Relaxed structures: Ti2GaC

Films of Ti2GaC with (10-10) faces were cut to different thicknesses. Each has the bulk's composition, and bare surfaces. The in-plane lattice was held at the bulk's, and all atoms relaxed.

The (10-10) surface of Ti2GaC (P63/mmc), 5.3 Å film, relaxed in r2SCAN:
16
Lattice="3.0681 0 0 0 13.3592 0 0 0 17.395" pbc="T T F"
Ga 0 3.34 6.039
Ti 0 8.393 7.031
Ti 0 11.646 7.031
C 1.534 7.106 7.355
C 1.534 12.933 7.355
Ti 0 0.952 7.903
Ti 0 5.728 7.903
Ga 1.534 3.34 8.302
Ga 0 10.019 9.093
Ti 1.534 7.632 9.492
Ti 1.534 12.407 9.492
C 0 0.426 10.04
C 0 6.253 10.04
Ti 1.534 1.713 10.364
Ti 1.534 4.967 10.364
Ga 1.534 10.019 11.356

The (10-10) surface of Ti2GaC (P63/mmc), 5.3 Å film, relaxed in PBEsol:
16
Lattice="3.0449 0 0 0 13.2949 0 0 0 17.395" pbc="T T F"
Ga 0 3.324 6.036
Ti 0 8.348 7.045
Ti 0 11.595 7.045
C 1.522 7.058 7.362
C 1.522 12.884 7.362
Ti 0 0.951 7.917
Ti 0 5.697 7.917
Ga 1.522 3.324 8.297
Ga 0 9.971 9.098
Ti 1.522 7.598 9.478
Ti 1.522 12.344 9.478
C 0 0.41 10.033
C 0 6.237 10.033
Ti 1.522 1.7 10.35
Ti 1.522 4.947 10.35
Ga 1.522 9.971 11.359

The (10-10) surface of Ti2GaC (P63/mmc), 7.9 Å film, relaxed in r2SCAN:
24
Lattice="3.0681 0 0 0 13.3592 0 0 0 20.032" pbc="T T F"
Ga 0 3.34 6.621
Ti 0 8.305 6.776
Ti 0 11.734 6.776
C 1.534 7.071 7.295
C 1.534 12.968 7.295
Ti 0 0.896 8.069
Ti 0 5.784 8.069
Ga 0 10.019 8.76
Ga 1.534 3.34 8.9
Ti 1.534 7.888 9.312
Ti 1.534 12.151 9.312
C 0 0 10.016
C 0 6.68 10.016
Ti 1.534 1.208 10.72
Ti 1.534 5.471 10.72
Ga 1.534 10.019 11.132
Ga 0 3.34 11.272
Ti 0 7.576 11.963
Ti 0 12.463 11.963
C 1.534 0.391 12.737
C 1.534 6.289 12.737
Ti 0 1.625 13.256
Ti 0 5.054 13.256
Ga 0 10.019 13.411

The (10-10) surface of Ti2GaC (P63/mmc), 7.9 Å film, relaxed in PBEsol:
24
Lattice="3.0449 0 0 0 13.2949 0 0 0 20.032" pbc="T T F"
Ga 0 3.324 6.641
Ti 0 8.246 6.793
Ti 0 11.697 6.793
C 1.522 7.008 7.31
C 1.522 12.934 7.31
Ti 0 0.9 8.094
Ti 0 5.747 8.094
Ga 0 9.971 8.755
Ga 1.522 3.324 8.923
Ti 1.522 7.846 9.303
Ti 1.522 12.096 9.303
C 0 0 10.016
C 0 6.647 10.016
Ti 1.522 1.199 10.729
Ti 1.522 5.449 10.729
Ga 1.522 9.971 11.109
Ga 0 3.324 11.277
Ti 0 7.548 11.938
Ti 0 12.395 11.938
C 1.522 0.36 12.722
C 1.522 6.287 12.722
Ti 0 1.598 13.239
Ti 0 5.049 13.239
Ga 0 9.971 13.391

The (10-10) surface of Ti2GaC (P63/mmc), 10.5 Å film, relaxed in r2SCAN:
32
Lattice="3.0681 0 0 0 13.3592 0 0 0 22.669" pbc="T T F"
Ti 0 8.194 6.679
Ti 0 11.845 6.679
Ga 0 3.34 6.762
C 1.534 6.997 7.259
C 1.534 13.041 7.259
Ti 0 0.933 8.107
Ti 0 5.747 8.107
Ga 0 10.019 8.551
Ga 1.534 3.34 9.066
Ti 1.534 7.893 9.235
Ti 1.534 12.145 9.235
C 0 6.696 10.009
C 0 13.343 10.009
Ti 1.534 1.129 10.836
Ti 1.534 5.551 10.836
Ga 1.534 10.019 11.043
Ga 0 3.34 11.626
Ti 0 7.809 11.833
Ti 0 12.23 11.833
C 1.534 0.016 12.66
C 1.534 6.664 12.66
Ti 0 1.214 13.434
Ti 0 5.466 13.434
Ga 0 10.019 13.603
Ga 1.534 3.34 14.118
Ti 1.534 7.612 14.562
Ti 1.534 12.427 14.562
C 0 0.318 15.41
C 0 6.362 15.41
Ga 1.534 10.019 15.907
Ti 1.534 1.514 15.99
Ti 1.534 5.165 15.99

The (10-10) surface of Ti2GaC (P63/mmc), 10.5 Å film, relaxed in PBEsol:
32
Lattice="3.0449 0 0 0 13.2949 0 0 0 22.669" pbc="T T F"
Ti 0 8.138 6.711
Ti 0 11.804 6.711
Ga 0 3.324 6.785
C 1.522 6.936 7.287
C 1.522 13.006 7.287
Ti 0 0.934 8.141
Ti 0 5.713 8.141
Ga 0 9.971 8.567
Ga 1.522 3.324 9.095
Ti 1.522 7.849 9.242
Ti 1.522 12.093 9.242
C 0 6.664 10.02
C 0 13.279 10.02
Ti 1.522 1.124 10.845
Ti 1.522 5.524 10.845
Ga 1.522 9.971 11.04
Ga 0 3.324 11.629
Ti 0 7.771 11.824
Ti 0 12.171 11.824
C 1.522 0.016 12.649
C 1.522 6.631 12.649
Ti 0 1.202 13.427
Ti 0 5.446 13.427
Ga 0 9.971 13.574
Ga 1.522 3.324 14.102
Ti 1.522 7.581 14.528
Ti 1.522 12.361 14.528
C 0 0.289 15.382
C 0 6.358 15.382
Ga 1.522 9.971 15.884
Ti 1.522 1.491 15.958
Ti 1.522 5.157 15.958

The (10-10) surface of Ti2GaC (P63/mmc), 13.2 Å film, relaxed in r2SCAN:
40
Lattice="3.0681 0 0 0 13.3592 0 0 0 25.3059" pbc="T T F"
Ga 0 3.34 6.731
Ti 0 8.167 6.674
Ti 0 11.871 6.674
C 1.534 6.965 7.236
C 1.534 13.074 7.236
Ti 0 0.956 8.101
Ti 0 5.723 8.101
Ga 0 10.019 8.547
Ga 1.534 3.34 9.064
Ti 1.534 7.877 9.2
Ti 1.534 12.162 9.2
C 0 6.684 10
C 0 13.354 10
Ti 1.534 1.134 10.837
Ti 1.534 5.545 10.837
Ga 1.534 10.019 10.97
Ga 0 3.34 11.716
Ti 0 7.824 11.796
Ti 0 12.215 11.796
C 1.534 0 12.653
C 1.534 6.68 12.653
Ti 0 1.145 13.51
Ti 0 5.535 13.51
Ga 0 10.019 13.59
Ga 1.534 3.34 14.336
Ti 1.534 7.814 14.469
Ti 1.534 12.225 14.469
C 0 0.005 15.306
C 0 6.675 15.306
Ti 1.534 1.197 16.106
Ti 1.534 5.483 16.106
Ga 1.534 10.019 16.242
Ga 0 3.34 16.759
Ti 0 7.636 17.205
Ti 0 12.403 17.205
C 1.534 0.285 18.07
C 1.534 6.394 18.07
Ti 0 1.488 18.631
Ti 0 5.192 18.631
Ga 0 10.019 18.575

The (10-10) surface of Ti2GaC (P63/mmc), 13.2 Å film, relaxed in PBEsol:
40
Lattice="3.0449 0 0 0 13.2949 0 0 0 25.3059" pbc="T T F"
Ti 0 8.109 6.715
Ti 0 11.833 6.715
Ga 0 3.324 6.765
C 1.522 6.901 7.274
C 1.522 13.041 7.274
Ti 0 0.959 8.146
Ti 0 5.689 8.146
Ga 0 9.971 8.571
Ga 1.522 3.324 9.108
Ti 1.522 7.835 9.215
Ti 1.522 12.107 9.215
C 0 6.655 10.02
C 0 13.288 10.02
Ti 1.522 1.126 10.856
Ti 1.522 5.522 10.856
Ga 1.522 9.971 10.983
Ga 0 3.324 11.726
Ti 0 7.786 11.801
Ti 0 12.156 11.801
C 1.522 0 12.653
C 1.522 6.647 12.653
Ti 0 1.139 13.505
Ti 0 5.509 13.505
Ga 0 9.971 13.58
Ga 1.522 3.324 14.323
Ti 1.522 7.773 14.45
Ti 1.522 12.169 14.45
C 0 0.007 15.286
C 0 6.64 15.286
Ti 1.522 1.188 16.091
Ti 1.522 5.46 16.091
Ga 1.522 9.971 16.198
Ga 0 3.324 16.735
Ti 0 7.606 17.16
Ti 0 12.336 17.16
C 1.522 0.254 18.032
C 1.522 6.394 18.032
Ga 0 9.971 18.541
Ti 0 1.462 18.591
Ti 0 5.185 18.591
